Relaxed structures: MoCr4Pt

One point defect at a time was put into MoCr4Pt: Mo-on-Pt antisite; H interstitial. The perfect cell has 24 atoms. Its lattice was held, and the atoms relaxed.

MoCr4Pt (F-43m), relaxed in r2SCAN+SOC:
{"group": "F-43m", "cell": {"a": 6.713}, "sites": [["Cr", "16e", 0.1263, 0.1263, 0.6263], ["Mo", "4a", 0, 0, 0], ["Pt", "4c", 0.25, 0.25, 0.25]]}

A neutral Mo-on-Pt antisite in MoCr4Pt (F-43m), 24-atom cell, relaxed in r2SCAN:
{"group": "P-43m", "cell": {"a": 6.715}, "sites": [["Cr", "4e", 0.3776, 0.3776, 0.3776], ["Cr", "12i", 0.1253, 0.1253, 0.3777], ["Mo", "1a", 0, 0, 0], ["Mo", "4e", 0.2488, 0.2488, 0.7512], ["Pt", "3c", 0, 0.5, 0.5]]}

A neutral Mo-on-Pt antisite in MoCr4Pt (F-43m), 24-atom cell, relaxed in PBEsol:
{"group": "P-43m", "cell": {"a": 6.682}, "sites": [["Cr", "4e", 0.3771, 0.3771, 0.3771], ["Cr", "12i", 0.1249, 0.1249, 0.377], ["Mo", "1a", 0, 0, 0], ["Mo", "4e", 0.2491, 0.2491, 0.7509], ["Pt", "3c", 0, 0.5, 0.5]]}

A neutral Mo-on-Pt antisite in MoCr4Pt (F-43m), 24-atom cell, relaxed in r2SCAN+SOC:
{"group": "P-43m", "cell": {"a": 6.713}, "sites": [["Cr", "4e", 0.3777, 0.3777, 0.3777], ["Cr", "12i", 0.1254, 0.1254, 0.3777], ["Mo", "1a", 0, 0, 0], ["Mo", "4e", 0.2487, 0.2487, 0.7513], ["Pt", "3c", 0, 0.5, 0.5]]}

A neutral H interstitial in MoCr4Pt (F-43m), 24-atom cell, relaxed in r2SCAN:
25
Lattice="0 6.7152 0 -6.7152 0 0 0 0 6.7152" pbc="T T T"
Cr -4.209 0.829 0.836
Cr -5.869 2.523 0.828
Cr -0.829 4.209 0.836
Cr -2.523 5.869 0.828
H -2.865 2.865 1.622
Pt -1.592 1.592 1.675
Pt -5.039 5.039 1.674
Cr -5.845 0.837 2.504
Cr -4.283 2.516 2.546
Cr -2.516 4.283 2.546
Cr -0.837 5.845 2.504
Mo -3.362 0.006 3.355
Mo -0.006 3.362 3.355
Cr -0.859 0.859 4.201
Cr -2.496 2.496 4.203
Cr -4.212 4.212 4.222
Cr -5.871 5.871 4.215
Pt -5.041 1.679 5.038
Pt -1.679 5.041 5.038
Cr -5.883 4.197 5.848
Cr -4.197 5.883 5.848
Cr -2.507 0.85 5.871
Cr -0.85 2.507 5.871
Mo -3.376 3.376 6.678
Mo -6.703 6.703 6.696

A neutral H interstitial in MoCr4Pt (F-43m), 24-atom cell, relaxed in PBEsol:
25
Lattice="0 6.6818 0 -6.6818 0 0 0 0 6.6818" pbc="T T T"
Cr -4.184 0.832 0.832
Cr -5.844 2.504 0.826
Cr -0.832 4.184 0.832
Cr -2.504 5.844 0.826
H -2.85 2.85 1.605
Pt -1.582 1.582 1.666
Pt -5.014 5.014 1.667
Cr -5.825 0.831 2.495
Cr -4.25 2.503 2.539
Cr -2.503 4.25 2.539
Cr -0.831 5.825 2.495
Mo -3.345 0.006 3.339
Mo -0.006 3.345 3.339
Cr -0.848 0.848 4.183
Cr -2.494 2.494 4.183
Cr -4.192 4.192 4.188
Cr -5.841 5.841 4.186
Pt -5.017 1.671 5.012
Pt -1.671 5.017 5.012
Cr -2.498 0.842 5.837
Cr -0.842 2.498 5.837
Cr -5.852 4.181 5.829
Cr -4.181 5.852 5.829
Mo -3.363 3.363 6.638
Mo -6.67 6.67 6.665

A neutral H interstitial in MoCr4Pt (F-43m), 24-atom cell, relaxed in r2SCAN+SOC:
25
Lattice="0 6.7134 0 -6.7134 0 0 0 0 6.7134" pbc="T T T"
Cr -4.21 0.827 0.835
Cr -5.865 2.526 0.827
Cr -0.827 4.21 0.835
Cr -2.526 5.865 0.827
H -2.866 2.866 1.624
Pt -1.59 1.59 1.673
Pt -5.039 5.039 1.674
Cr -5.841 0.832 2.504
Cr -4.288 2.521 2.546
Cr -2.521 4.288 2.546
Cr -0.832 5.841 2.504
Mo -3.36 0.006 3.354
Mo -0.006 3.36 3.354
Cr -0.86 0.86 4.191
Cr -2.492 2.492 4.195
Cr -4.208 4.208 4.229
Cr -5.873 5.873 4.221
Pt -5.04 1.679 5.036
Pt -1.679 5.04 5.036
Cr -5.886 4.19 5.839
Cr -4.19 5.886 5.839
Cr -2.502 0.853 5.877
Cr -0.853 2.502 5.877
Mo -3.376 3.376 6.676
Mo -6.7 6.7 6.694
